Relaxed structures: SnTe2

Biaxial strain was applied to SnTe2 in the (001) plane. Positive strain is tensile. The atoms and the rest of the lattice relaxed, so that the only stress is the imposed one.

SnTe2 (Fd-3m), -3% biaxial strain in the (001) plane, relaxed in LDA:
{"group": "I4_1/amd", "origin": 2, "cell": {"a": 7.708, "c": 11.735}, "sites": [["Sn", "8c", 0, 0, 0], ["Te", "16h", 0, 0.0365, 0.2532]]}

SnTe2 (Fd-3m), -1.5% biaxial strain in the (001) plane, relaxed in LDA:
{"group": "I4_1/amd", "origin": 2, "cell": {"a": 7.828, "c": 11.455}, "sites": [["Sn", "8c", 0, 0, 0], ["Te", "16h", 0, 0.0311, 0.2586]]}

SnTe2 (Fd-3m), +1.5% biaxial strain in the (001) plane, relaxed in LDA:
{"group": "I4_1/amd", "origin": 2, "cell": {"a": 8.066, "c": 11.023}, "sites": [["Sn", "8c", 0, 0, 0], ["Te", "16h", 0, 0.0181, 0.2675]]}

SnTe2 (Fd-3m), +3% biaxial strain in the (001) plane, relaxed in LDA:
{"group": "I4_1/amd", "origin": 2, "cell": {"a": 8.185, "c": 10.833}, "sites": [["Sn", "8c", 0, 0, 0], ["Te", "16h", 0, 0.0112, 0.2717]]}

SnTe2 (Fd-3m), +3% biaxial strain in the (001) plane, other dimensions held, relaxed in LDA:
{"group": "I4_1/amd", "origin": 2, "cell": {"a": 8.185, "c": 11.238}, "sites": [["Sn", "8c", 0, 0, 0], ["Te", "16h", 0, 0.0127, 0.263]]}
